Trigonal FeBN2 from first principles

The starting structure is that of BN (P6_3/mmc), with 1/2 of the B replaced by Fe in one ordered arrangement.

Structure relaxed by rev-vdW-DF2 in the program VASP.

Computing times, on virtual CPUs of a shared server
Method | k-points | One run
rev-vdW-DF2 (VASP) | 16×16×3 | 2.7 min on 1 CPU
r2SCAN+rVV10 (VASP) | 16×16×3 | 3.8 min on 2 CPUs
One run is the wall time to compute the 8-atom cell from scratch, at fixed geometry with those k-points, plus any analysis of its bands, orbitals and charges, which differs between methods.

A machine-learned potential finds that this structure, once disturbed, distorts and gains at least 12 meV per atom. The density of states is a broadened average over interpolated bands, and can be 20% or more from the value at the Fermi level itself. The properties listed below are for a state with no moment on Fe.

The crystal is trigonal (P-3m1). Its primitive cell in extended XYZ format, in Å:
8
Lattice="2.6218 0 0 -1.3109 2.2706 0 0 0 13.0667" pbc="T T T"
B 0 0 8.178
B 0 0 4.889
N 1.311 0.757 11.077
N 0 1.514 1.989
N 1.311 0.757 4.891
N 0 1.514 8.176
Fe 0 0 1.162
Fe 0 0 11.905

Property | rev-vdW-DF2
Formation energy (eV/atom) | −0.467
Volume per atom (Å³) | 9.72
Density of states at E_F (states/eV per atom) | 0.41

It has no band gap in rev-vdW-DF2, and the states at the Fermi level are mainly Fe d.